Relaxed structures: Ba2LaRuO6

In Ba2LaRuO6, every La atom was replaced by Sc or Ce. Each began in the structure of Ba2LaRuO6, and the atoms and the lattice relaxed within its symmetry.

Ba2LaRuO6 (R-3), spin-polarized, not the ground state, relaxed in PBEsol:
{"group": "R-3", "cell": {"a": 6.049, "c": 14.503}, "sites": [["Ba", "6c", 0, 0, 0.2528], ["La", "3a", 0, 0, 0], ["O", "18f", 0.0337, 0.4666, 0.244], ["Ru", "3b", 0, 0, 0.5]]}

Ba2CeRuO6 (Fm-3m), spin-polarized, relaxed in PBEsol:
{"group": "Fm-3m", "cell": {"a": 8.366}, "sites": [["Ba", "8c", 0.25, 0.25, 0.25], ["Ce", "4a", 0, 0, 0], ["O", "24e", 0, 0, 0.2641], ["Ru", "4b", 0, 0, 0.5]]}

Ba2ScRuO6 (R-3m), held on the lattice of Ba2LaRuO6, spin-polarized, relaxed in PBEsol:
{"group": "R-3m", "cell": {"a": 6.049, "c": 14.503}, "sites": [["Ba", "6c", 0, 0, 0.2514], ["O", "18h", 0.0162, 0.5081, 0.2467], ["Ru", "3b", 0, 0, 0.5], ["Sc", "3a", 0, 0, 0]]}

Ba2ScRuO6 (R-3m), held on the lattice of Ba2LaRuO6, spin-polarized, relaxed in r2SCAN:
{"group": "R-3m", "cell": {"a": 6.085, "c": 14.679}, "sites": [["Ba", "6c", 0, 0, 0.2509], ["O", "18h", 0.0164, 0.5082, 0.2464], ["Ru", "3b", 0, 0, 0.5], ["Sc", "3a", 0, 0, 0]]}

Ba2ScRuO6 (R-3m), held on the lattice of Ba2LaRuO6, spin-polarized, relaxed in HSE06:
{"group": "R-3m", "cell": {"a": 6.062, "c": 14.634}, "sites": [["Ba", "6c", 0, 0, 0.251], ["O", "18h", 0.0182, 0.5091, 0.246], ["Ru", "3b", 0, 0, 0.5], ["Sc", "3a", 0, 0, 0]]}
